Relaxed structures: CaLaCu4Ge4

Films of CaLaCu4Ge4 with (010) faces were cut to different thicknesses. Each has the bulk's composition, and bare surfaces. Indices refer to the conventional cell of the ordered crystal (C2/m). On the tetragonal axes of the simpler crystal in which Ca and La aren't told apart, (010) is of the type {100}. The in-plane lattice was held at the bulk's, and all atoms relaxed.

The (010) surface of CaLaCu4Ge4 (C2/m), 4.2 Å film, relaxed in PBE:
20
Lattice="8.383 0.0025 0 -4.1683 10.2923 0 0 0 15.102" pbc="T T F"
Ge 2.11 1.305 6.324
Ge 2.105 8.99 6.324
Ge 6.292 1.352 6.357
Ge -2.077 8.943 6.357
Cu 0.022 2.531 6.674
La -2.084 5.146 6.725
Cu 4.193 7.763 6.674
Cu 4.189 2.504 6.754
Ca 2.107 5.147 6.756
Cu 0.026 7.791 6.754
Ca 4.191 0.001 8.346
Cu 2.11 2.645 8.348
Cu 2.104 7.65 8.348
La 0 0 8.377
Cu 6.277 2.617 8.428
Cu -2.063 7.677 8.428
Ge 0.007 3.797 8.745
Ge 4.208 6.498 8.745
Ge 4.189 3.844 8.778
Ge 0.026 6.451 8.778

The (010) surface of CaLaCu4Ge4 (C2/m), 6.3 Å film, relaxed in PBE:
30
Lattice="8.383 0.0025 0 -4.1683 10.2923 0 0 0 17.2041" pbc="T T F"
Ge 2.098 1.197 6.336
Ge 6.286 1.35 6.273
Ge -2.072 8.945 6.273
Ge 2.117 9.098 6.336
Cu 0.041 2.442 6.634
La -2.084 5.146 6.618
Cu 4.173 7.853 6.634
Cu 4.156 2.403 6.697
Ca 2.107 5.147 6.667
Cu 0.059 7.892 6.697
La 0 0 8.602
Ca 4.191 0.001 8.602
Cu 2.116 2.482 8.602
Cu 6.265 2.486 8.602
Ge -0.018 3.831 8.602
Ge 4.2 3.882 8.602
Ge 0.014 6.413 8.602
Ge 4.233 6.464 8.602
Cu -2.05 7.809 8.602
Cu 2.098 7.813 8.602
Cu 4.156 2.403 10.507
Ca 2.107 5.147 10.537
Cu 0.059 7.892 10.507
Cu 0.041 2.442 10.57
La -2.084 5.146 10.586
Cu 4.173 7.853 10.57
Ge 2.098 1.197 10.868
Ge 6.286 1.35 10.931
Ge -2.072 8.945 10.931
Ge 2.117 9.098 10.868

The (010) surface of CaLaCu4Ge4 (C2/m), 8.4 Å film, relaxed in PBE:
40
Lattice="8.383 0.0025 0 -4.1683 10.2923 0 0 0 19.3061" pbc="T T F"
Ge 6.289 1.392 6.24
Ge -2.075 8.903 6.24
Ge 2.113 1.167 6.323
Ge 2.102 9.128 6.323
La -2.084 5.146 6.634
Cu 0.058 2.425 6.658
Cu 4.155 2.401 6.718
Ca 2.107 5.147 6.724
Cu 0.06 7.894 6.718
Cu 4.157 7.87 6.658
Cu 2.116 2.523 8.469
Cu 6.273 2.549 8.523
Cu -2.058 7.746 8.523
Cu 2.099 7.772 8.469
La 0 0 8.58
Ca 4.191 0.001 8.591
Ge 0.005 3.849 8.622
Ge 4.195 3.874 8.644
Ge 0.02 6.42 8.644
Ge 4.209 6.446 8.622
Ge 2.104 1.274 10.662
Ge 6.294 1.3 10.684
La -2.084 5.146 10.726
Ca 2.107 5.147 10.715
Ge -2.079 8.995 10.684
Ge 2.111 9.021 10.662
Cu 0.026 2.6 10.783
Cu 4.183 2.625 10.837
Cu 0.032 7.669 10.837
Cu 4.189 7.695 10.783
Ca 4.191 0.001 12.582
Cu 2.144 2.748 12.588
Cu 6.241 2.724 12.648
Cu 2.071 7.547 12.588
Cu -2.026 7.571 12.648
La 0 0 12.672
Ge 4.186 3.982 12.983
Ge 0.029 6.313 12.983
Ge 0.01 3.757 13.066
Ge 4.205 6.538 13.066
